Relaxed structures: CuMoO4

In CuMoO4, one Cu atom in 4 was replaced by Al or Sb. All runs used one cell of 24 atoms, in which the atoms and the lattice relaxed.

Al substituting for Cu in CuMoO4 (P-1), 1 in 4, spin-polarized, not the ground state, relaxed in r2SCAN:
24
Lattice="-4.4543 4.9061 0.08 4.7909 4.8315 -0.1602 3.8777 -0.0568 -5.8086" pbc="T T T"
O 2.862 5.031 -5.261
O 5.498 6.908 -5.284
O 5.313 1.941 -5.119
O 7.68 5.096 -5.116
Mo 6.647 3.617 -4.877
Mo 1.945 3.577 -4.772
Cu 4.359 5.991 -3.962
O 3.123 2.694 -3.775
Al -0.255 6.034 -3.778
O 5.41 4.317 -3.732
O 3.242 7.603 -3.737
O 0.761 4.436 -3.627
O 3.43 5.335 -2.265
O 0.959 6.799 -2.333
O -1.175 5.401 -2.195
O 0.944 2.066 -2.085
Cu 4.461 3.64 -2.09
Cu -0.171 3.682 -1.98
Mo 2.2 6.142 -1.219
Mo -2.389 6.123 -0.966
O -1.347 2.801 -0.698
O -3.256 4.614 -0.553
O 1.468 4.64 -0.596
O -1.138 7.683 -0.645

Al substituting for Cu in CuMoO4 (P-1), 1 in 4, spin-polarized, not the ground state, relaxed in PBEsol:
24
Lattice="-4.4206 4.908 0.1674 4.7196 4.7995 -0.2118 3.9203 -0.0946 -5.8315" pbc="T T T"
O 7.588 5.07 -5.252
O 5.478 6.839 -5.304
O 5.316 1.921 -5.177
O 2.901 5.03 -5.237
Mo 6.569 3.551 -4.935
Mo 1.947 3.564 -4.762
Cu 4.34 5.954 -3.967
O 3.143 2.674 -3.775
O 5.385 4.272 -3.754
Al -0.228 6.014 -3.75
O 3.263 7.582 -3.725
O 0.785 4.418 -3.604
O 3.415 5.272 -2.269
O 0.983 6.752 -2.295
O -1.151 5.369 -2.159
O 0.94 2.033 -2.099
Cu 4.45 3.578 -2.113
Cu -0.128 3.666 -1.931
Mo 2.227 6.079 -1.177
Mo -2.318 6.101 -0.912
O -1.318 2.806 -0.644
O 1.401 4.57 -0.608
O -1.125 7.649 -0.592
O -3.23 4.593 -0.469

Sb substituting for Cu in CuMoO4 (P-1), 1 in 4, spin-polarized, not the ground state, relaxed in r2SCAN:
24
Lattice="-4.5195 5.0181 0.3264 4.7833 4.8717 -0.4012 4.2041 -0.1048 -6.0757" pbc="T T T"
O 7.84 5.185 -5.707
O 5.737 7.027 -5.637
O 5.524 1.958 -5.508
O 3.094 5.133 -5.419
Mo 6.711 3.573 -5.239
Mo 2.051 3.646 -4.979
Cu 4.512 6.086 -4.291
O 5.624 4.33 -4.095
O 3.342 2.809 -3.888
O 3.444 7.846 -3.944
Sb -0.129 6.16 -3.793
O 0.945 4.495 -3.71
O 3.491 5.387 -2.439
O 1.084 6.917 -2.368
O 1.026 1.933 -2.226
Cu 4.543 3.669 -2.166
O -1.104 5.42 -2.188
Cu 0.028 3.655 -1.812
Mo 2.419 6.163 -1.287
Mo -2.254 6.187 -0.921
O 1.483 4.647 -0.735
O -1.283 2.815 -0.532
O -1.246 7.709 -0.538
O -3.267 4.668 -0.386

Sb substituting for Cu in CuMoO4 (P-1), 1 in 4, spin-polarized, not the ground state, relaxed in PBEsol:
24
Lattice="-4.493 5.002 0.3238 4.7668 4.8666 -0.4001 4.1839 -0.0986 -6.054" pbc="T T T"
O 7.796 5.181 -5.701
O 5.719 6.996 -5.612
O 5.51 1.963 -5.505
O 3.085 5.148 -5.396
Mo 6.683 3.574 -5.235
Mo 2.044 3.641 -4.984
Cu 4.5 6.079 -4.259
O 5.591 4.333 -4.083
O 3.328 2.826 -3.864
O 3.447 7.828 -3.935
Sb -0.121 6.147 -3.778
O 0.948 4.469 -3.687
O 3.487 5.383 -2.429
O 1.087 6.923 -2.342
O 1.018 1.928 -2.217
Cu 4.526 3.672 -2.183
O -1.09 5.388 -2.163
Cu 0.027 3.643 -1.831
Mo 2.411 6.152 -1.262
Mo -2.232 6.173 -0.899
O 1.47 4.622 -0.743
O -1.258 2.816 -0.527
O -1.222 7.707 -0.55
O -3.262 4.647 -0.381
